TiSn2S5Se (Cm)

The starting structure is that of SnS2 (P-3m1), with 1/6 of the S replaced by Se and 1/3 of the Sn replaced by Ti in one ordered arrangement.

How was it computed?
HSE06+D3: hybrid DFT (VASP), gave the structure
r2SCAN+D3(BJ): meta-GGA DFT (VASP), relaxed for itself
MACE-MPA-0+D3(BJ): machine-learned potential, relaxed for itself

Computing times, on virtual CPUs of a shared AMD EPYC server
Method | k-points | One run
HSE06+D3 (VASP) | 4×4×2 | 11 min on 16 CPUs
r2SCAN+D3(BJ) (VASP) | 7×7×3 | 2.1 min on 4 CPUs
SCAN+rVV10 (VASP) | 7×7×3 | 5.2 min on 2 CPUs
SCAN (VASP) | 7×7×3 | 7.3 min on 1 CPU
sX-LDA (VASP) | 4×4×2 | 14 min on 16 CPUs
MACE-MPA-0+D3(BJ) | n/a | under 1 s on 1 CPU
One run is the wall time to compute the 9-atom cell from scratch, at fixed geometry with those k-points, plus any analysis of its bands, orbitals and charges, which differs between methods. Semilocal runs correct the energies, forces and stresses of HSE06+D3 (VASP) for a coarse k-mesh, and a single run's time leaves them out.

The formation energy's elemental references include the S8 molecule. HSE06+D3 (VASP): In tests on layered crystals, this functional mostly had a layer's own lattice within 1%, but put the layers 2 to 3% too far apart. The HSE06+D3 k-mesh is coarse, which can put its gap about 0.05 eV off.

Where are the atoms?
data_TiSn2S5Se
_symmetry_space_group_name_H-M 'Cm'
_symmetry_Int_Tables_number 8
_cell_length_a 13.744
_cell_length_b 3.589
_cell_length_c 8.666
_cell_angle_alpha 90
_cell_angle_beta 106.44
_cell_angle_gamma 90
loop_
_atom_site_label
_atom_site_fract_x
_atom_site_fract_y
_atom_site_fract_z
S1 0.1941 0 0.1508
S2 0.8091 0 0.8624
S3 0.8524 0 0.4707
S4 0.4861 0 0.1993
S5 0.5226 0 0.8082
Ti1 0.6731 0 0.3249
Se1 0.1333 0 0.5149
Sn1 0.0001 0 0.0024
Sn2 0.3292 0 0.6664

What does the calculation predict?
Property | HSE06+D3 | r2SCAN+D3(BJ) | MACE-MPA-0+D3(BJ)
Band gap (eV) | 1.02 | 0.49 | n/a
Formation energy (eV/atom) | n/a | −0.825 | −0.765
Volume per atom (Å³) | 22.78 | 22.43 | 21.29
Bulk modulus (GPa) | n/a | n/a | 45

In HSE06+D3 the gap is indirect; the valence edge is mainly S p and Se p. Local-orbital LDA in the program SIESTA disagrees on the band gap, giving 0.06 eV. LDA in the program GPAW disagrees on the band gap, giving 0.07 eV.

What is known of its stability?
At 0 K, MACE-MPA-0+D3(BJ) finds no imaginary vibration in a supercell of 36 atoms.